Ag2ZrCl6 (R-3)

The starting structure is a calculated one, made by putting other elements into a structure from the Materials Project or the Crystallography Open Database and relaxing it with the learned potential PET-OMat.

How was it computed?
We optimised the atoms and lattice with plane-wave r2SCAN+D3(BJ) in VASP, keeping the symmetry. We then ran G0W0@r2SCAN (VASP) on the result. For comparison we relaxed it with rev-vdW-DF2 (VASP).

Computing times, on virtual CPUs of a shared Intel Xeon server
Method | k-points | One run
r2SCAN+D3(BJ) (VASP) | 5×5×5 | not given
r2SCAN+D3(BJ) (GPAW) | 5×5×5 | 7.1 min on 2 CPUs
rev-vdW-DF2 (VASP) | 5×5×5 | not given
r2SCAN (GPAW) | 5×5×5 | 6.6 min on 2 CPUs
RS-DDH (VASP) | 3×3×3 | not given
HSE06+D3(BJ) (VASP) | 3×3×3 | not given
G0W0@r2SCAN (VASP) | 2×2×2 | not given
evGW@r2SCAN (VASP) | 2×2×2 | not given
One run is the wall time to compute the 9-atom cell from scratch, at fixed geometry with those k-points, plus any analysis of its bands, orbitals and charges, which differs between methods. One run of RS-DDH (VASP) leaves out the run for its permittivity. Semilocal runs correct the energies, forces and stresses of HSE06+D3(BJ) (VASP) for a coarse k-mesh, and a single run's time leaves them out.

The G0W0@r2SCAN gap is rough, as its basis and k-mesh aren't fully converged.

Where are the atoms?
Trigonal, R-3 (No. 148, hexagonal axes), with a = 6.575 Å, c = 17.435 Å
Cl 18f (0.0418, 0.3255, 0.0822)
Zr 3a (0, 0, 0)
Ag 6c (0, 0, 0.2116)

What is known of its stability?
At 0 K, rev-vdW-DF2 finds no imaginary vibration at the zone centre.

What does the calculation predict?
Property | Method and value
Band gap (eV) | r2SCAN+D3(BJ) gives 2.94, G0W0@r2SCAN gives 4.57, rev-vdW-DF2 gives 2.54
Formation energy (eV/atom) | r2SCAN+D3(BJ) gives −1.471, rev-vdW-DF2 gives −1.341
Volume per atom (Å³) | r2SCAN+D3(BJ) gives 24.17, rev-vdW-DF2 gives 24.20
Bulk modulus (GPa) | r2SCAN+D3(BJ) gives 23, rev-vdW-DF2 gives 23

In r2SCAN+D3(BJ) the gap is indirect; the valence edge is mainly Ag d and Cl p; the conduction edge is mainly Zr d. evGW@r2SCAN tends to overestimate gaps. The self-consistent evGW@r2SCAN in the program VASP gives a band gap of 5.46 eV. Local-orbital LDA in the program SIESTA disagrees on the volume per atom, giving 22.16 Å³. BEEF-vdW in the program VASP has no result, as it relaxes the crystal to another structure.